Monoclinic HgIn2Te3Se from first principles

This crystal was derived from ZnGa2Se4 (P-42m) by replacing Zn by Hg, then replacing Ga by In, then replacing 75% of the Se by Te in an ordered pattern.

Our DFT code relaxed the cell in HSE06, with our DFT code's soft PAW datasets, plane waves to 420 eV, Gaussian smearing of 0.02 eV. That geometry also served for RPA@r2SCAN (VASP). A copy was also relaxed with r2SCAN (our DFT code).

Computing times, on virtual CPUs of a shared AMD EPYC server
Method | k-points | One run
HSE06 (our DFT code) | 4×4×4 | 2.8 min on 2 CPUs
r2SCAN (our DFT code) | 4×4×4 | 82 s on 1 CPU
r2SCAN+D3(BJ) (VASP) | 4×4×4 | not given
mBEEF (VASP) | 4×4×4 | not given
HSE12 (our DFT code) | 3×3×3 | 3 min on 1 CPU
RPA@r2SCAN (VASP) | n/a | not given
One run is the wall time to compute the 7-atom cell from scratch, at fixed geometry with those k-points, plus any analysis of its bands, orbitals and charges, which differs between methods. Semilocal runs correct the energies, forces and stresses of HSE12 (our DFT code) for a coarse k-mesh, and a single run's time leaves them out. The RPA's time for a cell covers about twenty starts of its program, on the primitive cell and several k-meshes, which count as one run.

Spin-orbit coupling is left out of the properties listed below, though the crystal holds Hg and Te. The RPA's numerical error is about 5 meV per atom in a crystal with a clear gap and 15 in one without, or at times three times that, so it doesn't resolve smaller differences.

The crystal is monoclinic (Cm). Its primitive cell in fractional coordinates:
a, b, c = 6.172, 6.172, 6.366 Å; α, β, γ = 88.81°, 91.19°, 90.88°
Hg 0.0008 0.9992 0.9997
In 0.5057 0.008 0.5052
In 0.992 0.4943 0.5052
Te 0.2698 0.2845 0.2323
Te 0.2747 0.7253 0.775
Te 0.7155 0.7302 0.2323
Se 0.7416 0.2584 0.7504

At 0 K, HSE06 finds no imaginary vibration at the zone centre. Its HSE06 energy of mixing from HgIn2Se4 and HgIn2Te4 in the P-42m structure is +6 meV/atom. In RPA@r2SCAN (VASP), at the HSE06 geometry, this crystal's energy of mixing from HgIn2Se4 and HgIn2Te4 in the P-42m structure is 6.9 meV/atom.

Property | HSE06 | r2SCAN | RPA@r2SCAN
Band gap (eV) | 1.18 | 0.85 | n/a
Formation energy (eV/atom) | −0.451 | −0.445 | −0.392
Volume per atom (Å³) | 34.62 | 34.64 | n/a
Harmonic-mean electron mass (m_e) | n/a | 0.110 | n/a

AM05 in the program VASP disagrees on the band gap, giving 0.48 eV. PBEsol in our DFT code disagrees on the band gap, giving 0.49 eV.